Relaxed structures: W3MoCr2

Films of W3MoCr2 were cut with (110) or (101) faces. Each has the bulk's composition, and bare surfaces. Indices refer to the conventional cell of the ordered crystal (P4/mmm). On the cubic axes of the simpler crystal in which Cr and Mo aren't told apart, (110) is of the type {110} and (101) is of the type {310}. The in-plane lattice was held at the bulk's, and all atoms relaxed.

The (101) surface of W3MoCr2 (P4/mmm), 11.6 Å film, relaxed in r2SCAN:
24
Lattice="9.6899 0 0 0 3.0647 0 0 0 23.6261" pbc="T T F"
W 5.959 0 6.696
Cr 0.782 1.532 6.737
Mo 3.99 1.532 7.364
W 8.705 0 7.516
W 1.876 0 8.324
Cr 6.805 1.532 8.495
W 4.896 0 9.404
Cr 9.647 1.532 9.433
Mo 2.898 1.532 10.331
W 7.746 0 10.387
W 0.904 0 11.303
Cr 5.834 1.532 11.339
W 3.946 0 12.323
Cr 8.705 1.532 12.287
W 6.793 0 13.239
Mo 1.951 1.532 13.295
W 9.644 0 14.222
Cr 4.893 1.532 14.194
Cr 7.734 1.532 15.131
W 2.974 0 15.302
W 5.834 0 16.11
Mo 0.859 1.532 16.262
W 8.581 0 16.93
Cr 4.067 1.532 16.889

The (101) surface of W3MoCr2 (P4/mmm), 11.6 Å film, relaxed in PBEsol:
24
Lattice="9.6414 0 0 0 3.0474 0 0 0 23.6261" pbc="T T F"
W 5.925 0 6.728
Cr 0.779 1.524 6.773
Mo 3.95 1.524 7.385
W 8.65 0 7.529
W 1.871 0 8.35
Cr 6.771 1.524 8.516
W 4.87 0 9.417
Cr 9.597 1.524 9.441
Mo 2.881 1.524 10.338
W 7.705 0 10.392
W 0.898 0 11.307
Cr 5.806 1.524 11.342
W 3.927 0 12.319
Cr 8.661 1.524 12.284
W 6.762 0 13.234
Mo 1.944 1.524 13.288
W 9.597 0 14.209
Cr 4.87 1.524 14.185
Cr 7.695 1.524 15.11
W 2.954 0 15.276
W 5.817 0 16.097
Mo 0.875 1.524 16.241
W 8.542 0 16.898
Cr 4.046 1.524 16.853

The (101) surface of W3MoCr2 (P4/mmm), 11.6 Å film, relaxed in r2SCAN+rVV10:
24
Lattice="9.6673 0 0 0 3.0572 0 0 0 23.6261" pbc="T T F"
W 5.948 0 6.704
Cr 0.783 1.529 6.742
Mo 3.975 1.529 7.371
W 8.681 0 7.523
W 1.871 0 8.333
Cr 6.789 1.529 8.505
W 4.885 0 9.409
Cr 9.625 1.529 9.437
Mo 2.892 1.529 10.335
W 7.728 0 10.391
W 0.901 0 11.304
Cr 5.82 1.529 11.34
W 3.937 0 12.322
Cr 8.685 1.529 12.287
W 6.777 0 13.235
Mo 1.947 1.529 13.291
W 9.621 0 14.217
Cr 4.881 1.529 14.189
Cr 7.716 1.529 15.121
W 2.967 0 15.293
W 5.824 0 16.103
Mo 0.863 1.529 16.255
W 8.558 0 16.922
Cr 4.056 1.529 16.884
